Relaxed structures: Ga4Al3P7

The amount of Si in Ga4Al3P7 was varied, by putting it in place of one Ga atom (site 1 of 4) in cells of 42 and 14 atoms. In each cell the atoms and the lattice relaxed.

Si substituting for Ga (site 1 of 4) in Ga4Al3P7 (R3m), 8.33% Si, relaxed in PBE (VASP):
42
Lattice="0.0028 6.734 0.0007 5.836 3.3694 0.0013 -1.9491 -1.1253 -22.1849" pbc="T T T"
P -0.022 -0.013 -21.425
P 1.94 3.381 -21.425
P 3.901 6.724 -21.425
Ga -0.01 -0.006 -19.022
Ga 1.941 3.371 -19.023
Ga 3.893 6.73 -19.022
P 1.94 1.12 -18.24
P -0.005 4.486 -18.225
P 3.885 4.487 -18.224
Ga 1.946 1.123 -15.851
Ga 0.001 4.489 -15.841
Ga 3.891 4.49 -15.841
P 0.001 2.243 -15.052
P 1.946 5.613 -15.051
P 3.889 2.245 -15.048
Ga 0 2.243 -12.669
Ga 3.888 2.245 -12.663
Ga 1.945 5.613 -12.669
P -0.001 -0.001 -11.865
P 1.941 3.368 -11.865
P 3.89 6.731 -11.865
Al 0.008 0.005 -9.487
Al 1.945 3.373 -9.488
Al 3.896 6.732 -9.487
P 1.958 1.131 -8.694
P -0.004 4.496 -8.693
P 3.895 4.482 -8.693
Al 1.941 1.121 -6.32
Al 0.004 4.489 -6.321
Al 3.893 4.493 -6.321
P -0.001 2.245 -5.566
P 1.946 5.611 -5.565
P 3.888 2.245 -5.46
Ga 0 2.246 -3.204
Si 3.885 2.243 -3.156
Ga 1.947 5.611 -3.203
P -0.068 -0.039 -2.41
P 2.01 3.326 -2.403
P 3.889 6.812 -2.403
Al 1.968 3.353 -0.007
Al 5.811 3.355 -0.01
Al 3.89 6.762 -0.006

Si substituting for Ga (site 1 of 4) in Ga4Al3P7 (R3m), 25% Si, relaxed in PBE (VASP):
14
Lattice="1.9544 3.3851 0 -1.9544 3.3851 0 0 -2.2568 21.7702" pbc="T T T"
P 0 4.514 0.633
Ga 0 4.514 3.026
P 0 2.257 3.815
Ga 0 2.257 6.199
P 0 0 6.987
Ga 0 0 9.37
P 0 4.514 10.165
Al 0 4.514 12.544
P 0 2.257 13.328
Al 0 2.257 15.71
P 0 0 16.445
Si 0 0 18.706
P 0 4.514 19.257
Al 0 4.514 21.649
